Relaxed structures: Pt

Hydrostatic pressure was applied to Pt. The atoms and the lattice relaxed at each pressure.

Pt (Fm-3m), at 3 GPa, relaxed in r2SCAN (VASP):
{"group": "Fm-3m", "cell": {"a": 3.929}, "sites": [["Pt", "4a", 0, 0, 0]]}

Pt (Fm-3m), at 3 GPa, relaxed in SCAN (GPAW):
{"group": "Fm-3m", "cell": {"a": 3.894}, "sites": [["Pt", "4a", 0, 0, 0]]}

Pt (Fm-3m), at 6 GPa, relaxed in r2SCAN (VASP):
{"group": "Fm-3m", "cell": {"a": 3.916}, "sites": [["Pt", "4a", 0, 0, 0]]}

Pt (Fm-3m), at 6 GPa, relaxed in SCAN (GPAW):
{"group": "Fm-3m", "cell": {"a": 3.881}, "sites": [["Pt", "4a", 0, 0, 0]]}

Pt (Fm-3m), at 12 GPa, relaxed in r2SCAN (VASP):
{"group": "Fm-3m", "cell": {"a": 3.892}, "sites": [["Pt", "4a", 0, 0, 0]]}

Pt (Fm-3m), at 12 GPa, relaxed in PBEsol (GPAW):
{"group": "Fm-3m", "cell": {"a": 3.871}, "sites": [["Pt", "4a", 0, 0, 0]]}

Pt (Fm-3m), at 12 GPa, relaxed in SCAN (GPAW):
{"group": "Fm-3m", "cell": {"a": 3.857}, "sites": [["Pt", "4a", 0, 0, 0]]}
